Relaxed structures: HfWSe5

Hydrostatic pressure was applied to HfWSe5. The atoms and the lattice relaxed at each pressure.

HfWSe5 (I4mm), at 1 GPa, relaxed in PBE (VASP):
{"group": "I4mm", "cell": {"a": 6.836, "c": 11.886}, "sites": [["Hf", "2a", 0, 0, 0.7989], ["Se", "2a", 0, 0, 0.0064], ["Se", "8c", 0.2448, 0.2448, 0.248], ["W", "2a", 0, 0, 0.2026]]}

HfWSe5 (I4mm), at 2 GPa, relaxed in PBE (VASP):
{"group": "I4mm", "cell": {"a": 6.841, "c": 11.555}, "sites": [["Hf", "2a", 0, 0, 0.7933], ["Se", "2a", 0, 0, 0.0049], ["Se", "8c", 0.2444, 0.2444, 0.2491], ["W", "2a", 0, 0, 0.2052]]}

HfWSe5 (I4mm), at 3 GPa, relaxed in PBE (VASP):
{"group": "I4mm", "cell": {"a": 6.863, "c": 11.101}, "sites": [["Hf", "2a", 0, 0, 0.784], ["Se", "2a", 0, 0, 0.0027], ["Se", "8c", 0.2439, 0.2439, 0.251], ["W", "2a", 0, 0, 0.2093]]}
